Trigonal PbHg4SSe4 from first principles

PbHg4SSe4 was derived from PbCd4SSe4 (R3m; itself made from CdSe by substitution) by replacing Cd by Hg.

We optimised the atoms and lattice with plane-wave r2SCAN in VASP, keeping the symmetry. We then ran the hybrid HSE06 (VASP) on the result. For comparison we relaxed it with PBEsol (VASP) and the machine-learned potential MACE-MPA-0.

Computing times, on virtual CPUs of a shared AMD EPYC server
Method | k-points | One run
r2SCAN (VASP) | 9×9×9 | 5.5 min on 16 CPUs
PBEsol (VASP) | 9×9×9 | 2.3 min on 6 CPUs
mBEEF (VASP) | 9×9×9 | 4.7 min on 8 CPUs
HSE06 (VASP) | 8×8×8 | 3.1 h on 16 CPUs
MACE-MPA-0 | n/a | under 1 s on 1 CPU
One run is the wall time to compute the 10-atom cell from scratch, at fixed geometry with those k-points, plus any analysis of its bands, orbitals and charges, which differs between methods. HSE06 (VASP) takes its exact exchange from every second k-point along each axis.

A machine-learned potential finds that this structure, once disturbed, distorts and gains at least 79 meV per atom. The formation energy's elemental references include the S8 molecule. HSE06 tends to make a metal's bands too wide and its moments too large, so a GGA is often nearer to measurement. The density of states is a broadened average over interpolated bands, and can be 20% or more from the value at the Fermi level itself.

The crystal is trigonal (R3m). Its primitive cell in POSCAR format:
PbHg4SSe4
1.0
-4.0951 0 0
2.0475 -3.5464 0
2.0475 1.1821 16.6787
S Se Hg Pb
1 4 4 1
Direct
0.4011 0.7005 0.1016
0.609 0.3045 0.9136
0.7945 0.8972 0.6917
0.9973 0.4986 0.4959
0.1969 0.0984 0.2953
0.0108 0.0054 0.0162
0.3936 0.1968 0.5905
0.5958 0.7979 0.3937
0.7988 0.3994 0.1982
0.2022 0.6011 0.8033

At 0 K, MACE-MPA-0 finds it unstable, with imaginary vibration at the zone centre (down to 106i cm⁻¹).

Property | r2SCAN | HSE06 | PBEsol | MACE-MPA-0
Formation energy (eV/atom) | −0.197 | n/a | −0.171 | −0.130
Volume per atom (Å³) | 24.22 | n/a | 23.36 | 24.96
Density of states at E_F (states/eV per atom) | 0.31 | 0.17 | 0.33 | n/a

It has no band gap in r2SCAN. It has none in HSE06 either.